Relaxed structures: ZrGeO4

Biaxial strain was applied to ZrGeO4 in the (110) plane. Positive strain is tensile. The atoms and the rest of the lattice relaxed, so that the only stress is the imposed one.

ZrGeO4 (I41/a), -1.2% biaxial strain in the (110) plane, relaxed in PBEsol (Quantum ESPRESSO):
{"group": "C2/c", "cell": {"a": 6.802, "b": 10.413, "c": 4.854, "beta": 134.17}, "sites": [["Ge", "4e", 0, 0.1213, 0.75], ["O", "8f", 0.1714, 0.2084, 0.6546], ["O", "8f", 0.2337, 0.4588, 0.8069], ["Zr", "4e", 0, 0.3739, 0.25]]}

ZrGeO4 (I41/a), +1.2% biaxial strain in the (110) plane, relaxed in PBEsol (Quantum ESPRESSO):
{"group": "C2/c", "cell": {"a": 6.813, "b": 10.666, "c": 4.861, "beta": 134.23}, "sites": [["Ge", "4e", 0, 0.3783, 0.75], ["O", "8f", 0.1725, 0.2932, 0.6549], ["O", "8f", 0.233, 0.0427, 0.806], ["Zr", "4e", 0, 0.1258, 0.25]]}

ZrGeO4 (I41/a), +2.4% biaxial strain in the (110) plane, relaxed in PBEsol (Quantum ESPRESSO):
{"group": "C2/c", "cell": {"a": 6.746, "b": 10.792, "c": 4.858, "beta": 133.49}, "sites": [["Ge", "4e", 0, 0.3813, 0.75], ["O", "8f", 0.1714, 0.2942, 0.6537], ["O", "8f", 0.2334, 0.0432, 0.8037], ["Zr", "4e", 0, 0.1263, 0.25]]}

ZrGeO4 (I41/a), +2.4% biaxial strain in the (110) plane, other dimensions held, relaxed in PBEsol (Quantum ESPRESSO):
{"group": "C2/c", "cell": {"a": 6.884, "b": 10.792, "c": 4.927, "beta": 134.32}, "sites": [["Ge", "4e", 0, 0.378, 0.75], ["O", "8f", 0.1728, 0.2948, 0.6545], ["O", "8f", 0.2322, 0.0442, 0.8061], ["Zr", "4e", 0, 0.1254, 0.25]]}
